SrAgBiSe3 (P21/m)

The starting structure is a calculated one from the Alexandria database (agm005025229).

Method
Structure relaxed by HSE06 in our DFT code. Also run on that structure: the hybrid HISS+SOC (our DFT code). Relaxed separately: r2SCAN (our DFT code).

Computing times, on virtual CPUs of a shared AMD EPYC server
Method | k-points | One run
HSE06 (our DFT code) | 3×6×3 | 70 s on 4 CPUs
HSE06 (VASP) | 2×4×2 | not given
r2SCAN (our DFT code) | 3×6×3 | 94 s on 1 CPU
r2SCAN+D3(BJ) (our DFT code) | 3×6×3 | 64 s on 1 CPU
HLE17 (VASP) | 3×6×3 | not given
HISS+SOC (our DFT code) | 2×4×2 | 4.6 min on 6 CPUs
One run is the wall time to compute the 12-atom cell from scratch, at fixed geometry with those k-points, plus any analysis of its bands, orbitals and charges, which differs between methods. Semilocal runs correct the energies, forces and stresses of HSE06 (VASP) and HISS+SOC (our DFT code) for a coarse k-mesh, and a single run's time leaves them out.

HISS is a doubly range-separated hybrid on PBE, with exact exchange only at middle range.

Properties
Band gap (eV): HSE06 gives 1.50, r2SCAN gives 1.16, HISS+SOC gives 1.07
Formation energy (eV/atom): HSE06 gives −0.938, r2SCAN gives −0.981
Volume per atom (Å³): HSE06 gives 27.56, r2SCAN gives 27.57
Harmonic-mean electron mass (m_e): r2SCAN gives 0.280, HISS+SOC gives 0.297
Harmonic-mean hole mass (m_e): r2SCAN gives 1.23, HISS+SOC gives 0.82

In HSE06 the gap is nearly direct; the valence edge is mainly Se p and Ag d; the conduction edge is mainly Bi p and Se s. LDA in the program GPAW disagrees on the band gap, giving 0.65 eV.

Stability
At 0 K, PBEsol in our DFT code finds no imaginary vibration at the zone centre.

Structure
The crystal is monoclinic (P21/m). Its primitive cell in POSCAR format:
SrAgBiSe3
1.0
8.6464 0 -0.0142
0 4.227 0
-2.0964 0 9.0513
Se Sr Ag Bi
6 2 2 2
Direct
0.1016 0.75 0.3815
0.8984 0.25 0.6185
0.5683 0.75 0.3423
0.4317 0.25 0.6577
0.7541 0.75 0.9933
0.2459 0.25 0.0067
0.1895 0.75 0.7449
0.8105 0.25 0.2551
0.0866 0.75 0.0864
0.9134 0.25 0.9136
0.6731 0.75 0.6582
0.3269 0.25 0.3418